Computed properties of Y3Fe2 (P63/m)

Y3Fe2 was built from Y3Ru2 (P63/m) by replacing Ru by Cu, then replacing Cu by Fe.

Method
The geometry is from PBEsol (Quantum ESPRESSO, 45 Ry cutoff) under symmetry constraints. Values from the machine-learned potential MACE-MPA-0 follow a separate relaxation.

Computing times, on virtual CPUs of a shared server
Method | k-points | One run
PBEsol (Quantum ESPRESSO) | 5×5×6 | 6 min on 8 CPUs
MACE-MPA-0 | n/a | under 1 s on 1 CPU
One run is the wall time to compute the 10-atom cell from scratch, at fixed geometry with those k-points, plus any analysis of its bands, orbitals and charges, which differs between methods.

The density of states is a broadened average over interpolated bands, and can be 20% or more from the value at the Fermi level itself. The spins were started parallel, and another order may lie lower.

Properties
Property | Method and value
Formation energy (eV/atom) | PBEsol gives 0.108, MACE-MPA-0 gives 0.100
Spin moment per atom (μB) | PBEsol gives 0.11
Volume per atom (Å³) | PBEsol gives 21.20, MACE-MPA-0 gives 23.03
Bulk modulus (GPa) | MACE-MPA-0 gives 58
Density of states within 0.4 eV of E_F (states/eV per atom) | PBEsol gives 1.17

It has no band gap in PBEsol, and the states at the Fermi level are mainly Fe d and Y d. In VASP, PBEsol converged to another spin state. MS2 in the program GPAW has no result, as it didn't converge within the allowed steps.

Stability
At 0 K, MACE-MPA-0 finds no imaginary vibration in a supercell of 20 atoms. In PBEsol it is unstable against its elements.

Structure
data_Y3Fe2
_symmetry_space_group_name_H-M 'P63/m'
_symmetry_Int_Tables_number 176
_cell_length_a 7.69
_cell_length_b 7.69
_cell_length_c 4.14
_cell_angle_alpha 90
_cell_angle_beta 90
_cell_angle_gamma 120
loop_
_atom_site_label
_atom_site_fract_x
_atom_site_fract_y
_atom_site_fract_z
Y1 0.3814 0.2903 0.25
Fe1 0.3333 0.6667 0.25
Fe2 0 0 0